Computed properties of Sr3CaGe4O12 (Pm)

Sr3CaGe4O12 was built from CaGeO3 (Pnma) by replacing 75% of the Ca by Sr in an ordered pattern.

PBEsol: plane-wave DFT (GPAW), gave the structure
HSE06: hybrid DFT (VASP), at the PBEsol geometry
MACE-MPA-0: machine-learned potential, relaxed for itself

Computing times, on virtual CPUs of a shared Intel Xeon server
Method | k-points | One run
PBEsol (GPAW) | 4×3×4 | 5.2 min on 4 CPUs
r2SCAN (VASP) | 4×3×4 | not given
HSE06 (VASP) | 2×2×2 | not given
MACE-MPA-0 | n/a | under 1 s on 1 CPU
One run is the wall time to compute the 20-atom cell from scratch, at fixed geometry with those k-points, plus any analysis of its bands, orbitals and charges, which differs between methods.

The crystal is monoclinic (Pm). Its primitive cell in extended XYZ format, in Å:
20
Lattice="5.3702 0 -0.0176 0 7.5779 0 -0.0174 0 5.392" pbc="T T T"
O 2.735 1.894 2.985
O 2.603 5.683 2.482
O 0.069 5.683 0.219
O 5.216 1.894 5.166
O 1.245 3.893 3.954
O 4.084 3.658 1.397
O 1.451 3.529 1.23
O 3.94 3.973 4.106
O 3.94 7.394 4.106
O 1.451 0.26 1.23
O 4.084 0.131 1.397
O 1.245 7.474 3.954
Sr 0.029 1.894 2.69
Sr 5.306 5.683 2.704
Sr 2.632 5.683 5.382
Ca 2.786 1.894 -0.008
Ge -0.01 0.014 5.391
Ge 2.673 0.014 2.689
Ge 2.673 3.775 2.689
Ge -0.01 3.775 5.391

At 0 K, MACE-MPA-0 finds no imaginary vibration in a supercell of 80 atoms. Its PBEsol energy of mixing from CaGeO3 and SrGeO3 in the Pnma structure is +10 meV/atom.

Property | Method and value
Band gap (eV) | PBEsol gives 1.14, HSE06 gives 2.66
Formation energy (eV/atom) | PBEsol gives −2.320, MACE-MPA-0 gives −2.349
Volume per atom (Å³) | PBEsol gives 10.97, MACE-MPA-0 gives 11.31
Bulk modulus (GPa) | MACE-MPA-0 gives 160
Harmonic-mean electron mass (m_e) | PBEsol gives 0.431

In PBEsol the gap is direct; the valence edge is mainly O p; the conduction edge is mainly Ge s and O p.